Relaxed structures: TaNbN

The amount of C in TaNbN was varied, by putting it in place of one N atom (site 2 of 2) in cells of 27 and 18 atoms. In each cell the atoms and the lattice relaxed.

C substituting for N (site 2 of 2) in TaNbN (Cm), 11.1% C, relaxed in PBEsol (VASP):
27
Lattice="2.6388 4.5721 -4.9244 2.6388 -4.5721 -4.9244 -5.2789 0 -4.9243" pbc="T T T"
Nb -0.882 -1.52 -11.068
Ta 1.758 0 -11.08
Nb -0.882 1.52 -11.068
N 0.014 0 -9.847
Ta -1.759 -3.041 -8.62
Ta 0.876 -1.526 -8.622
Nb -1.761 0 -8.634
Nb 3.511 0 -8.63
Ta 0.876 1.526 -8.622
Ta -1.759 3.041 -8.62
N -0.002 -3.048 -7.389
N -2.642 -1.525 -7.389
N 2.637 -1.524 -7.389
N -2.642 1.525 -7.389
N 2.637 1.524 -7.389
N -0.002 3.048 -7.389
Ta -3.512 0 -6.156
Ta 1.759 0 -6.154
Nb 1.753 -3.042 -6.144
Nb -0.884 -1.523 -6.142
Nb -0.884 1.523 -6.142
Nb 1.753 3.042 -6.144
C -5.269 0 -4.926
N 0.015 0 -4.925
Ta 0.876 -1.524 -3.696
Nb -1.756 0 -3.706
Ta 0.876 1.524 -3.696

C substituting for N (site 2 of 2) in TaNbN (Cm), 16.7% C, relaxed in PBEsol (VASP):
18
Lattice="5.2813 0 -0.0002 2.6406 4.574 -0.0001 0.0007 0 9.8598" pbc="T T T"
Nb 3.516 0 1.226
Ta 6.162 1.531 1.235
Ta 3.522 3.043 1.235
N 2.639 1.524 2.477
N 5.279 3.05 2.477
Ta 1.762 0 3.702
Nb 4.398 1.524 3.714
Nb 7.038 3.05 3.714
N 0.015 0 4.93
Nb 3.521 0 6.144
Ta 6.16 1.527 6.155
Ta 3.519 3.047 6.155
N 2.639 1.525 7.378
N 5.28 3.049 7.378
Ta 1.769 0 8.623
Nb 4.396 1.53 8.632
Nb 7.036 3.044 8.632
C 0.011 0 9.858
